Relaxed structures: W2C

A uniaxial stress strained W2C along [0001]. Positive strain is tensile. The atoms and the rest of the lattice relaxed, so that the only stress is the imposed one.

W2C (P-31m), relaxed in AM05 (Quantum ESPRESSO):
{"group": "P-31m", "cell": {"a": 5.199, "c": 4.736}, "sites": [["C", "1a", 0, 0, 0], ["C", "2d", "1/3", "2/3", 0.5], ["W", "6k", 0, 0.332, 0.2479]]}

W2C (P-31m), -0.8% uniaxial strain along [0001], relaxed in r2SCAN (VASP):
{"group": "P-31m", "cell": {"a": 5.251, "c": 4.71}, "sites": [["C", "1a", 0, 0, 0], ["C", "2d", "1/3", "2/3", 0.5], ["W", "6k", 0, 0.3322, 0.2477]]}

W2C (P-31m), -0.8% uniaxial strain along [0001], relaxed in PBEsol (VASP):
{"group": "P-31m", "cell": {"a": 5.223, "c": 4.701}, "sites": [["C", "1a", 0, 0, 0], ["C", "2d", "1/3", "2/3", 0.5], ["W", "6k", 0, 0.332, 0.248]]}

W2C (P-31m), +0.8% uniaxial strain along [0001], relaxed in r2SCAN (VASP):
{"group": "P-31m", "cell": {"a": 5.221, "c": 4.786}, "sites": [["C", "1a", 0, 0, 0], ["C", "2d", "1/3", "2/3", 0.5], ["W", "6k", 0, 0.3317, 0.2479]]}

W2C (P-31m), +0.8% uniaxial strain along [0001], relaxed in PBEsol (VASP):
{"group": "P-31m", "cell": {"a": 5.193, "c": 4.776}, "sites": [["C", "1a", 0, 0, 0], ["C", "2d", "1/3", "2/3", 0.5], ["W", "6k", 0, 0.3317, 0.2481]]}

W2C (P-31m), +1.6% uniaxial strain along [0001], relaxed in r2SCAN (VASP):
{"group": "P-31m", "cell": {"a": 5.206, "c": 4.824}, "sites": [["C", "1a", 0, 0, 0], ["C", "2d", "1/3", "2/3", 0.5], ["W", "6k", 0, 0.3314, 0.248]]}

W2C (P-31m), +1.6% uniaxial strain along [0001], relaxed in PBEsol (VASP):
{"group": "P-31m", "cell": {"a": 5.179, "c": 4.814}, "sites": [["C", "1a", 0, 0, 0], ["C", "2d", "1/3", "2/3", 0.5], ["W", "6k", 0, 0.3314, 0.2481]]}

W2C (P-31m), +1.6% uniaxial strain along [0001], relaxed in AM05 (Quantum ESPRESSO):
{"group": "P-31m", "cell": {"a": 5.17, "c": 4.812}, "sites": [["C", "1a", 0, 0, 0], ["C", "2d", "1/3", "2/3", 0.5], ["W", "6k", 0, 0.3316, 0.248]]}

W2C (P-31m), +1.6% uniaxial strain along [0001], other dimensions held, relaxed in r2SCAN (VASP):
{"group": "P-31m", "cell": {"a": 5.235, "c": 4.824}, "sites": [["C", "1a", 0, 0, 0], ["C", "2d", "1/3", "2/3", 0.5], ["W", "6k", 0, 0.3312, 0.2483]]}

W2C (P-31m), +1.6% uniaxial strain along [0001], other dimensions held, relaxed in PBEsol (VASP):
{"group": "P-31m", "cell": {"a": 5.207, "c": 4.814}, "sites": [["C", "1a", 0, 0, 0], ["C", "2d", "1/3", "2/3", 0.5], ["W", "6k", 0, 0.3313, 0.2485]]}
